Relaxed structures: AgCoF4

Films of AgCoF4 with (010) faces were cut to different thicknesses. Each has the bulk's composition, and bare surfaces. Indices refer to the conventional cell of the ordered crystal (Cmmm). The in-plane lattice was held at the bulk's, and all atoms relaxed.

The (010) surface of AgCoF4 (Cmmm), 3.6 Å film, spin-polarized, not the ground state, relaxed in HSE06:
6
Lattice="3.102 0 0 0 7.4293 0 0 0 15.5303" pbc="T T F"
F 0 0 6.551
Co 1.551 0 7.765
F 1.551 1.88 7.765
Ag 0 3.715 7.765
F 1.551 5.549 7.765
F 0 0 8.979

The (010) surface of AgCoF4 (Cmmm), 7.2 Å film, spin-polarized, not the ground state, relaxed in HSE06:
12
Lattice="3.102 0 0 0 7.4293 0 0 0 19.155" pbc="T T F"
F 3.102 0 6.34
Co 1.551 0 7.527
F 1.551 1.84 7.601
F 1.551 5.589 7.601
Ag 3.102 3.715 7.902
F 3.102 0 8.822
F 3.102 3.715 10.333
Ag 3.102 0 11.253
F 1.551 1.875 11.554
Co 1.551 3.715 11.628
F 1.551 5.555 11.554
F 3.102 3.715 12.815

The (010) surface of AgCoF4 (Cmmm), 10.9 Å film, spin-polarized, not the ground state, relaxed in HSE06:
18
Lattice="3.102 0 0 0 7.4293 0 0 0 22.7797" pbc="T T F"
F 3.101 0 6.375
Co 1.551 0 7.57
F 1.551 1.844 7.591
F 1.551 5.586 7.591
Ag 3.101 3.715 7.684
F 3.101 0 8.855
F 3.101 3.715 10.136
Ag 3.101 0 11.39
F 1.551 1.903 11.39
Co 1.551 3.715 11.39
F 1.551 5.526 11.39
F 3.101 3.715 12.644
F 3.101 0 13.925
Ag 3.101 3.715 15.095
Co 1.551 0 15.21
F 1.551 1.844 15.189
F 1.551 5.586 15.189
F 3.101 0 16.405

The (010) surface of AgCoF4 (Cmmm), 14.5 Å film, spin-polarized, not the ground state, relaxed in HSE06:
24
Lattice="3.102 0 0 0 7.4293 0 0 0 26.4045" pbc="T T F"
F 0 0 6.256
Co 1.551 0 7.447
F 1.551 1.842 7.496
F 1.551 5.587 7.496
Ag 0 3.715 7.707
F 0 0 8.737
F 3.101 3.715 10.153
Ag 3.101 0 11.206
F 1.55 1.902 11.382
Co 1.55 3.715 11.423
F 1.55 5.528 11.382
F 3.101 3.715 12.67
F 3.101 0 13.734
Co 1.55 0 14.982
F 1.55 1.813 15.023
F 1.55 5.616 15.023
Ag 3.101 3.715 15.198
F 3.101 0 16.252
F 3.1 3.715 17.668
Ag 3.1 0 18.698
F 1.549 1.872 18.909
F 1.549 5.557 18.909
Co 1.549 3.715 18.957
F 3.1 3.715 20.148
